Relaxed structures: ScPd2Sn

Films of ScPd2Sn with (10-10) faces were cut to different thicknesses. Each has the bulk's composition, and bare surfaces. Indices refer to the conventional cell of the ordered crystal (P63/mmc). The in-plane lattice was held at the bulk's, and all atoms relaxed.

ScPd2Sn (P63/mmc), relaxed in PBEsol:
{"group": "P6_3/mmc", "cell": {"a": 4.455, "c": 8.449}, "sites": [["Pd", "4f", "1/3", "2/3", 0.5867], ["Sc", "2c", "1/3", "2/3", 0.25], ["Sn", "2a", 0, 0, 0]]}

The (10-10) surface of ScPd2Sn (P63/mmc), 3.9 Å film, relaxed in r2SCAN:
8
Lattice="4.4765 0 0 0 8.5446 0 0 0 15.5718" pbc="T T F"
Pd 0 4.98 6.406
Pd 0 7.837 6.406
Sc 0 2.136 7.063
Sn 2.238 0 7.786
Sn 2.238 4.272 7.786
Sc 0 6.408 8.509
Pd 0 0.708 9.165
Pd 0 3.564 9.165

The (10-10) surface of ScPd2Sn (P63/mmc), 3.9 Å film, relaxed in PBEsol:
8
Lattice="4.4545 0 0 0 8.4485 0 0 0 15.5718" pbc="T T F"
Pd 0 4.949 6.445
Pd 0 7.724 6.445
Sc 0 2.112 7.007
Sn 2.227 0 7.786
Sn 2.227 4.224 7.786
Sc 0 6.336 8.565
Pd 0 0.725 9.126
Pd 0 3.499 9.126

The (10-10) surface of ScPd2Sn (P63/mmc), 7.7 Å film, relaxed in r2SCAN:
16
Lattice="4.4765 0 0 0 8.5446 0 0 0 19.4296" pbc="T T F"
Pd 0 5.061 6.644
Pd 0 7.756 6.644
Sc 0 2.136 6.944
Sn 2.238 0.133 7.622
Sn 2.238 4.139 7.622
Sc 0 6.408 9.064
Pd 0 0.721 9.205
Pd 0 3.551 9.205
Pd 2.238 4.994 10.224
Pd 2.238 7.823 10.224
Sc 2.238 2.136 10.366
Sn 0 4.406 11.808
Sn 0 8.411 11.808
Sc 2.238 6.408 12.486
Pd 2.238 0.789 12.786
Pd 2.238 3.484 12.786

The (10-10) surface of ScPd2Sn (P63/mmc), 7.7 Å film, relaxed in PBEsol:
16
Lattice="4.4545 0 0 0 8.4485 0 0 0 19.4296" pbc="T T F"
Pd 0 5.003 6.666
Pd 0 7.67 6.666
Sc 0 2.112 6.935
Sn 2.227 0.131 7.642
Sn 2.227 4.093 7.642
Sc 0 6.336 9.065
Pd 0 0.716 9.2
Pd 0 3.508 9.2
Pd 2.227 4.941 10.23
Pd 2.227 7.732 10.23
Sc 2.227 2.112 10.364
Sn 0 4.356 11.788
Sn 0 8.317 11.788
Sc 2.227 6.336 12.495
Pd 2.227 0.778 12.764
Pd 2.227 3.446 12.764

The (10-10) surface of ScPd2Sn (P63/mmc), 11.6 Å film, relaxed in r2SCAN:
24
Lattice="4.4765 0 0 0 8.5446 0 0 0 23.2873" pbc="T T F"
Pd 0 5.06 6.597
Pd 0 7.757 6.597
Sc 0 2.136 6.897
Sn 2.238 0.024 7.64
Sn 2.238 4.249 7.64
Sc 0 6.408 9.044
Pd 0 0.739 9.109
Pd 0 3.533 9.109
Pd 2.238 4.994 10.296
Pd 2.238 7.823 10.296
Sc 2.238 2.136 10.358
Sn 0 0 11.644
Sn 0 4.272 11.644
Sc 2.238 6.408 12.929
Pd 2.238 0.721 12.991
Pd 2.238 3.551 12.991
Sc 0 2.136 14.243
Pd 0 5.011 14.178
Pd 0 7.806 14.178
Sn 2.238 4.296 15.647
Sn 2.238 8.521 15.647
Sc 0 6.408 16.39
Pd 0 0.788 16.69
Pd 0 3.484 16.69

The (10-10) surface of ScPd2Sn (P63/mmc), 11.6 Å film, relaxed in PBEsol:
24
Lattice="4.4545 0 0 0 8.4485 0 0 0 23.2873" pbc="T T F"
Pd 0 5 6.624
Pd 0 7.672 6.624
Sc 0 2.112 6.909
Sn 2.227 0.008 7.669
Sn 2.227 4.217 7.669
Pd 0 0.731 9.118
Pd 0 3.493 9.118
Sc 0 6.336 9.058
Pd 2.227 4.937 10.307
Pd 2.227 7.736 10.307
Sc 2.227 2.112 10.365
Sn 0 0 11.644
Sn 0 4.224 11.644
Sc 2.227 6.336 12.922
Pd 2.227 0.712 12.981
Pd 2.227 3.512 12.981
Sc 0 2.112 14.229
Pd 0 4.955 14.169
Pd 0 7.717 14.169
Sn 2.227 4.232 15.618
Sn 2.227 8.441 15.618
Sc 0 6.336 16.378
Pd 0 0.776 16.664
Pd 0 3.448 16.664
